Relaxed structures: HfPdAu2

One point defect at a time was put into HfPdAu2: Au vacancy; Hf-on-Au antisite. The perfect cell has 32 atoms. Its lattice was held, and the atoms relaxed.

HfPdAu2 (Pmmn), relaxed in PBEsol:
{"group": "Pmmn", "origin": 2, "cell": {"a": 4.786, "b": 5.619, "c": 5.01}, "sites": [["Au", "4e", 0.25, 0.5028, 0.3415], ["Hf", "2a", 0.25, 0.25, 0.8521], ["Pd", "2b", 0.25, 0.75, 0.8495]]}

A neutral Au vacancy in HfPdAu2 (Pmmn), 32-atom cell, relaxed in r2SCAN:
31
Lattice="-4.7984 -5.7287 -5.0156 4.7984 5.7287 -5.0156 4.7984 -5.7287 5.0156" pbc="T T T"
Au 0.003 -1.442 -8.328
Au 2.399 -1.438 -6.722
Au 2.399 1.46 -6.724
Pd -0.005 -2.865 -5.767
Hf 0.018 -0.003 -5.748
Pd 2.399 -5.769 -4.268
Pd -2.399 -5.726 -4.276
Hf 2.399 -2.9 -4.294
Pd 2.399 -0.006 -4.263
Au -0.003 -7.171 -3.312
Au -0.017 -4.269 -3.295
Au 4.815 -4.269 -3.295
Au -0.054 -1.443 -3.272
Au 4.853 -1.443 -3.272
Au 4.812 1.452 -3.313
Au 2.399 -7.138 -1.706
Au 2.399 -4.31 -1.7
Au 2.399 -1.416 -1.727
Au 7.198 1.292 -1.699
Au 2.399 1.427 -1.718
Pd 0.005 -8.594 -0.751
Pd -0.032 -2.829 -0.769
Pd 4.831 -2.829 -0.769
Hf -0.018 -5.732 -0.733
Hf 4.829 -0.001 -0.747
Hf 2.399 -2.854 0.741
Hf 7.198 -2.837 0.691
Hf 2.399 -8.568 0.771
Pd 2.399 -5.746 0.773
Au 4.785 -4.277 1.702
Hf 4.767 -5.729 4.268

A neutral Au vacancy in HfPdAu2 (Pmmn), 32-atom cell, relaxed in PBEsol:
31
Lattice="-4.7865 -5.6189 -5.01 4.7865 5.6189 -5.01 4.7865 -5.6189 5.01" pbc="T T T"
Au 0.002 -1.416 -8.317
Au 2.393 -1.412 -6.719
Au 2.393 1.432 -6.719
Pd -0.004 -2.813 -5.765
Hf 0.017 -0.004 -5.745
Pd -2.393 -5.614 -4.267
Pd 2.393 -5.645 -4.252
Hf 2.393 -2.833 -4.287
Pd 2.393 0.002 -4.255
Au -0.002 -7.034 -3.307
Au -0.02 -4.191 -3.288
Au 4.806 -4.191 -3.288
Au -0.041 -1.414 -3.273
Au 4.828 -1.414 -3.273
Au 4.8 1.42 -3.302
Au 2.393 -7.003 -1.708
Au 2.393 -4.224 -1.704
Au 2.393 -1.387 -1.723
Au 7.18 1.27 -1.696
Au 2.393 1.404 -1.716
Pd 0.004 -8.431 -0.755
Pd -0.025 -2.783 -0.773
Pd 4.811 -2.783 -0.773
Hf -0.017 -5.623 -0.735
Hf 4.822 -0.007 -0.75
Hf 2.393 -2.803 0.746
Hf 7.18 -2.777 0.681
Hf 2.393 -8.398 0.778
Pd 2.393 -5.633 0.775
Au 4.773 -4.199 1.708
Hf 4.751 -5.626 4.26

A neutral Hf-on-Au antisite in HfPdAu2 (Pmmn), 32-atom cell, relaxed in r2SCAN:
32
Lattice="-4.7984 -5.7287 -5.0156 4.7984 5.7287 -5.0156 4.7984 -5.7287 5.0156" pbc="T T T"
Au 0.004 -1.434 -8.31
Au 2.399 -1.427 -6.717
Au 2.399 1.431 -6.724
Pd 0.027 -2.837 -5.777
Pd 2.399 -5.837 -4.365
Hf -2.399 -2.979 -4.407
Hf 2.399 -2.885 -4.262
Pd 2.399 -0.052 -4.262
Pd -2.399 -5.763 -4.221
Hf 2.399 2.751 -4.152
Au -0.004 -7.162 -3.294
Au 0.015 -4.243 -3.289
Au 4.783 -4.243 -3.289
Au -0.032 -1.398 -3.3
Au 4.831 -1.398 -3.3
Au 4.825 1.46 -3.32
Hf 7.198 -1.459 -1.764
Au 2.399 -7.121 -1.715
Au 2.399 -4.298 -1.675
Au 2.399 -1.445 -1.708
Au 2.399 1.355 -1.75
Au 7.198 1.375 -1.716
Pd -0.027 -8.566 -0.761
Hf -0.003 -5.703 -0.753
Hf 4.801 -5.703 -0.753
Pd -0.094 -2.804 -0.771
Pd 4.893 -2.804 -0.771
Hf 0.085 0.09 -0.688
Hf 4.713 0.09 -0.688
Hf 2.399 -2.851 0.749
Pd 2.399 -5.798 0.791
Au 4.772 -4.268 1.696

A neutral Hf-on-Au antisite in HfPdAu2 (Pmmn), 32-atom cell, relaxed in PBEsol:
32
Lattice="-4.7865 -5.6189 -5.01 4.7865 5.6189 -5.01 4.7865 -5.6189 5.01" pbc="T T T"
Au 0.003 -1.404 -8.303
Au 2.393 -1.407 -6.711
Au 2.393 1.387 -6.712
Pd 0.025 -2.784 -5.774
Hf -2.393 -2.91 -4.382
Pd 2.393 -5.697 -4.337
Hf 2.393 -2.828 -4.254
Pd -2.393 -5.65 -4.219
Pd 2.393 -0.045 -4.247
Hf 2.393 2.714 -4.166
Au -0.003 -7.023 -3.293
Au 0.008 -4.168 -3.283
Au 4.779 -4.168 -3.283
Au -0.024 -1.375 -3.298
Au 4.811 -1.375 -3.298
Au 4.812 1.433 -3.308
Hf 7.18 -1.433 -1.764
Au 2.393 -6.995 -1.714
Au 2.393 -4.22 -1.685
Au 2.393 -1.411 -1.707
Au 2.393 1.352 -1.747
Au 7.18 1.36 -1.712
Pd -0.025 -8.403 -0.764
Hf -0.002 -5.6 -0.751
Hf 4.789 -5.6 -0.751
Pd -0.079 -2.76 -0.776
Pd 4.865 -2.76 -0.776
Hf 0.078 0.078 -0.696
Hf 4.708 0.078 -0.696
Hf 2.393 -2.802 0.745
Pd 2.393 -5.678 0.792
Au 4.761 -4.186 1.702
